Relaxed structures: HfTiN2

Films of HfTiN2 with (11-20) faces were cut to different thicknesses. Each has the bulk's composition, and bare surfaces. The in-plane lattice was held at the bulk's, and all atoms relaxed.

HfTiN2 (P-6m2), relaxed in LDA (GPAW):
{"group": "P-6m2", "cell": {"a": 3.008, "c": 5.189}, "sites": [["Hf", "1c", "1/3", "2/3", 0], ["N", "2g", 0, 0, 0.2601], ["Ti", "1f", "2/3", "1/3", 0.5]]}

The (11-20) surface of HfTiN2 (P-6m2), 4.5 Å film, relaxed in LDA (GPAW):
12
Lattice="5.1894 0 0 0 5.2101 0 0 0 16.008" pbc="T T F"
Hf 0 1.107 6.537
N 1.342 2.611 6.593
N 3.848 2.611 6.593
Ti 2.595 4.048 6.677
N 1.333 0.028 8.004
N 3.856 0.028 8.004
Ti 2.595 1.69 8.004
Hf 0 3.548 8.004
Ti 2.595 4.048 9.331
N 1.342 2.611 9.415
N 3.848 2.611 9.415
Hf 0 1.107 9.471

The (11-20) surface of HfTiN2 (P-6m2), 6.0 Å film, relaxed in LDA (GPAW):
16
Lattice="5.1894 0 0 0 5.2101 0 0 0 17.5121" pbc="T T F"
Hf 0 1.106 6.477
N 1.339 2.6 6.656
N 3.85 2.6 6.656
Ti 2.595 4.078 6.716
N 1.333 0.014 7.89
N 3.857 0.014 7.89
Ti 2.595 1.688 8.008
Hf 0 3.529 8.02
Hf 0 0.924 9.492
Ti 2.595 4.293 9.504
N 1.333 2.619 9.622
N 3.857 2.619 9.622
Ti 2.595 1.473 10.796
N 1.339 5.205 10.856
N 3.85 5.205 10.856
Hf 0 3.711 11.035

The (11-20) surface of HfTiN2 (P-6m2), 7.5 Å film, relaxed in LDA (GPAW):
20
Lattice="5.1894 0 0 0 5.2101 0 0 0 19.0161" pbc="T T F"
Hf 0 1.098 6.477
N 1.344 2.595 6.633
N 3.845 2.595 6.633
Ti 2.595 4.082 6.707
N 1.331 0.018 7.935
N 3.858 0.018 7.935
Ti 2.595 1.714 8.027
Hf 0 3.511 7.989
Hf 0 0.89 9.508
N 1.345 2.605 9.508
N 3.844 2.605 9.508
Ti 2.595 4.316 9.508
Ti 2.595 1.714 10.989
Hf 0 3.511 11.027
N 1.331 0.018 11.081
N 3.858 0.018 11.081
Ti 2.595 4.082 12.309
N 1.344 2.595 12.383
N 3.845 2.595 12.383
Hf 0 1.098 12.539

The (11-20) surface of HfTiN2 (P-6m2), 9.0 Å film, relaxed in LDA (GPAW):
24
Lattice="5.1894 0 0 0 5.2101 0 0 0 20.5201" pbc="T T F"
Hf 0 1.095 6.474
N 1.346 2.59 6.637
N 3.844 2.59 6.637
Ti 2.595 4.08 6.698
N 1.338 0.012 7.929
N 3.852 0.012 7.929
Ti 2.595 1.723 8.034
Hf 0 3.505 7.987
Hf 0 0.889 9.472
N 1.342 2.611 9.543
N 3.847 2.611 9.543
Ti 2.595 4.331 9.505
N 1.342 0.006 10.977
N 3.847 0.006 10.977
Ti 2.595 1.726 11.015
Hf 0 3.494 11.048
Hf 0 0.9 12.533
Ti 2.595 4.328 12.486
N 1.338 2.617 12.591
N 3.852 2.617 12.591
Ti 2.595 1.475 13.823
N 1.346 5.195 13.883
N 3.844 5.195 13.883
Hf 0 3.7 14.047
